Cubic YPb2PS6 from first principles

YPb2PS6 was built from ScPb2AsS6 (Fm-3m; itself made from ScPb2TaO6 by substitution) by replacing As by P, then replacing Sc by Y.

Method
We optimised the atoms and lattice with plane-wave PBEsol in VASP, keeping the symmetry. We then ran r2SCAN (GPAW) on the result. For comparison we relaxed it with the machine-learned potential PET-MAD-S 1.6.

Computing times, on virtual CPUs of a shared server
Method | k-points | One run
PBEsol (VASP) | 6×6×6 | not given
r2SCAN (GPAW) | 6×6×6 | 2.3 min on 6 CPUs
PET-MAD-S 1.6 | n/a | under 1 s on 1 CPU
One run is the wall time to compute the 10-atom cell from scratch, at fixed geometry with those k-points, plus any analysis of its bands, orbitals and charges, which differs between methods.

A machine-learned potential finds that this structure, once disturbed, distorts and gains at least 209 meV per atom. The density of states is a broadened average over interpolated bands, and can be 20% or more from the value at the Fermi level itself. The formation energy's elemental references include orthorhombic P and the S8 molecule.

Properties
Property | Method and value
Formation energy (eV/atom) | PBEsol gives −0.482, PET-MAD-S 1.6 gives −0.570
Volume per atom (Å³) | PBEsol gives 21.67, PET-MAD-S 1.6 gives 22.49
Density of states at E_F (states/eV per atom) | PBEsol gives 0.36, r2SCAN gives 0.25
Highest phonon at Γ (cm⁻¹) | PBEsol gives 423, PET-MAD-S 1.6 gives 423

It has no band gap in PBEsol, and the states at the Fermi level are mainly S p.

Stability
At 0 K, PBEsol finds it unstable, with imaginary vibration at the zone centre (down to 175i cm⁻¹).

Structure
data_YPb2PS6
_symmetry_space_group_name_H-M 'Fm-3m'
_symmetry_Int_Tables_number 225
_cell_length_a 9.535
_cell_length_b 9.535
_cell_length_c 9.535
_cell_angle_alpha 90
_cell_angle_beta 90
_cell_angle_gamma 90
loop_
_atom_site_label
_atom_site_fract_x
_atom_site_fract_y
_atom_site_fract_z
S1 0 0 0.2694
Y1 0 0 0
P1 0 0 0.5
Pb1 0.25 0.25 0.25